Relaxed structures: MgZnGaAl2

In MgZnGaAl2, one Mg atom in 5 was replaced by Li, In or Pb. All runs used one cell of 25 atoms, in which the atoms and the lattice relaxed.

MgZnGaAl2 (I4mm), relaxed in HSE06:
{"group": "I4mm", "cell": {"a": 4.009, "c": 11.446}, "sites": [["Al", "4b", 0, 0.5, 0.2407], ["Ga", "2a", 0, 0, 0.3863], ["Mg", "2a", 0, 0, 0.997], ["Zn", "2a", 0, 0, 0.5968]]}

Li substituting for Mg in MgZnGaAl2 (I4mm), 1 in 5, relaxed in r2SCAN:
{"group": "I4", "cell": {"a": 8.91, "c": 11.328}, "sites": [["Al", "4b", 0, 0.5, 0.2396], ["Al", "8c", 0.0983, 0.2003, 0.2362], ["Al", "8c", 0.0984, 0.2002, 0.7429], ["Ga", "2a", 0, 0, 0.385], ["Ga", "8c", 0.1045, 0.6964, 0.8863], ["Li", "2a", 0, 0, 0.9953], ["Mg", "8c", 0.1045, 0.6956, 0.5002], ["Zn", "2a", 0, 0, 0.5974], ["Zn", "8c", 0.1046, 0.6963, 0.0968]]}

Li substituting for Mg in MgZnGaAl2 (I4mm), 1 in 5, relaxed in PBEsol:
{"group": "I4", "cell": {"a": 8.877, "c": 11.364}, "sites": [["Al", "4b", 0, 0.5, 0.2395], ["Al", "8c", 0.0986, 0.2001, 0.2366], ["Al", "8c", 0.0988, 0.2002, 0.7421], ["Ga", "2a", 0, 0, 0.3866], ["Ga", "8c", 0.1035, 0.6973, 0.8873], ["Li", "2a", 0, 0, 0.9968], ["Mg", "8c", 0.1033, 0.697, 0.499], ["Zn", "2a", 0, 0, 0.5974], ["Zn", "8c", 0.1035, 0.6971, 0.0967]]}

Li substituting for Mg in MgZnGaAl2 (I4mm), 1 in 5, relaxed in r2SCAN+SOC:
{"group": "I4", "cell": {"a": 8.908, "c": 11.329}, "sites": [["Al", "4b", 0, 0.5, 0.2395], ["Al", "8c", 0.0981, 0.2003, 0.2361], ["Al", "8c", 0.0983, 0.2002, 0.743], ["Ga", "2a", 0, 0, 0.3851], ["Ga", "8c", 0.1046, 0.6962, 0.8863], ["Li", "2a", 0, 0, 0.9955], ["Mg", "8c", 0.1046, 0.6956, 0.5003], ["Zn", "2a", 0, 0, 0.5974], ["Zn", "8c", 0.1047, 0.6962, 0.0968]]}

Li substituting for Mg in MgZnGaAl2 (I4mm), 1 in 5, relaxed in HSE06:
{"group": "I4", "cell": {"a": 8.949, "c": 11.478}, "sites": [["Al", "4b", 0, 0.5, 0.2408], ["Al", "8c", 0.0982, 0.2003, 0.2381], ["Al", "8c", 0.0986, 0.2002, 0.744], ["Ga", "2a", 0, 0, 0.3857], ["Ga", "8c", 0.104, 0.697, 0.8865], ["Li", "2a", 0, 0, 0.994], ["Mg", "8c", 0.1039, 0.696, 0.4971], ["Zn", "2a", 0, 0, 0.5972], ["Zn", "8c", 0.1043, 0.6971, 0.0965]]}

In substituting for Mg in MgZnGaAl2 (I4mm), 1 in 5, relaxed in r2SCAN:
{"group": "I4", "cell": {"a": 8.97, "c": 11.31}, "sites": [["Al", "4b", 0, 0.5, 0.2386], ["Al", "8c", 0.0988, 0.2011, 0.237], ["Al", "8c", 0.0992, 0.2002, 0.7423], ["Ga", "2a", 0, 0, 0.3843], ["Ga", "8c", 0.103, 0.6952, 0.8859], ["In", "2a", 0, 0, 0.0007], ["Mg", "8c", 0.1011, 0.6994, 0.4994], ["Zn", "2a", 0, 0, 0.598], ["Zn", "8c", 0.1046, 0.6952, 0.097]]}

In substituting for Mg in MgZnGaAl2 (I4mm), 1 in 5, relaxed in PBEsol:
{"group": "I4", "cell": {"a": 8.941, "c": 11.32}, "sites": [["Al", "4b", 0, 0.5, 0.2384], ["Al", "8c", 0.0986, 0.2008, 0.2367], ["Al", "8c", 0.0993, 0.2, 0.7427], ["Ga", "2a", 0, 0, 0.3856], ["Ga", "8c", 0.1031, 0.6945, 0.887], ["In", "2a", 0, 0, 0.9978], ["Mg", "8c", 0.1018, 0.6991, 0.4986], ["Zn", "2a", 0, 0, 0.5983], ["Zn", "8c", 0.1047, 0.6952, 0.0972]]}

In substituting for Mg in MgZnGaAl2 (I4mm), 1 in 5, relaxed in r2SCAN+SOC:
{"group": "I4", "cell": {"a": 8.969, "c": 11.308}, "sites": [["Al", "4b", 0, 0.5, 0.2386], ["Al", "8c", 0.0988, 0.2011, 0.237], ["Al", "8c", 0.0991, 0.2001, 0.7422], ["Ga", "2a", 0, 0, 0.3843], ["Ga", "8c", 0.103, 0.6953, 0.8859], ["In", "2a", 0, 0, 0.0009], ["Mg", "8c", 0.1011, 0.6994, 0.4996], ["Zn", "2a", 0, 0, 0.598], ["Zn", "8c", 0.1046, 0.6953, 0.0969]]}

In substituting for Mg in MgZnGaAl2 (I4mm), 1 in 5, relaxed in HSE06:
{"group": "I4", "cell": {"a": 9.014, "c": 11.449}, "sites": [["Al", "4b", 0, 0.5, 0.2398], ["Al", "8c", 0.0983, 0.201, 0.2377], ["Al", "8c", 0.0991, 0.2001, 0.7444], ["Ga", "2a", 0, 0, 0.3843], ["Ga", "8c", 0.1036, 0.6944, 0.8861], ["In", "2a", 0, 0, 0.9978], ["Mg", "8c", 0.1025, 0.6984, 0.4968], ["Zn", "2a", 0, 0, 0.5979], ["Zn", "8c", 0.1056, 0.6944, 0.0968]]}

Pb substituting for Mg in MgZnGaAl2 (I4mm), 1 in 5, relaxed in r2SCAN:
{"group": "I4", "cell": {"a": 9.006, "c": 11.312}, "sites": [["Al", "4b", 0, 0.5, 0.2377], ["Al", "8c", 0.099, 0.201, 0.2373], ["Al", "8c", 0.1001, 0.2002, 0.7422], ["Ga", "2a", 0, 0, 0.3842], ["Ga", "8c", 0.1027, 0.6926, 0.8852], ["Mg", "8c", 0.1014, 0.7012, 0.5003], ["Pb", "2a", 0, 0, 0.0007], ["Zn", "2a", 0, 0, 0.5984], ["Zn", "8c", 0.1053, 0.693, 0.0971]]}

Pb substituting for Mg in MgZnGaAl2 (I4mm), 1 in 5, relaxed in PBEsol:
{"group": "I4", "cell": {"a": 8.978, "c": 11.316}, "sites": [["Al", "4b", 0, 0.5, 0.2374], ["Al", "8c", 0.0988, 0.2006, 0.2371], ["Al", "8c", 0.1002, 0.1999, 0.7428], ["Ga", "2a", 0, 0, 0.3857], ["Ga", "8c", 0.1027, 0.6918, 0.8864], ["Mg", "8c", 0.102, 0.7011, 0.499], ["Pb", "2a", 0, 0, 0.9969], ["Zn", "2a", 0, 0, 0.5988], ["Zn", "8c", 0.1053, 0.6937, 0.0974]]}

Pb substituting for Mg in MgZnGaAl2 (I4mm), 1 in 5, relaxed in r2SCAN+SOC:
{"group": "I4", "cell": {"a": 9.006, "c": 11.311}, "sites": [["Al", "4b", 0, 0.5, 0.2375], ["Al", "8c", 0.0991, 0.2012, 0.2375], ["Al", "8c", 0.1002, 0.2001, 0.7421], ["Ga", "2a", 0, 0, 0.3841], ["Ga", "8c", 0.1022, 0.6928, 0.8851], ["Mg", "8c", 0.1012, 0.7008, 0.5], ["Pb", "2a", 0, 0, 0.0028], ["Zn", "2a", 0, 0, 0.5983], ["Zn", "8c", 0.1052, 0.6932, 0.0969]]}

Pb substituting for Mg in MgZnGaAl2 (I4mm), 1 in 5, relaxed in HSE06:
{"group": "I4", "cell": {"a": 9.047, "c": 11.44}, "sites": [["Al", "4b", 0, 0.5, 0.2389], ["Al", "8c", 0.0989, 0.2009, 0.2382], ["Al", "8c", 0.1002, 0.2, 0.7441], ["Ga", "2a", 0, 0, 0.3843], ["Ga", "8c", 0.1028, 0.6924, 0.8856], ["Mg", "8c", 0.1023, 0.7005, 0.4973], ["Pb", "2a", 0, 0, 0.9984], ["Zn", "2a", 0, 0, 0.5981], ["Zn", "8c", 0.1058, 0.6928, 0.097]]}
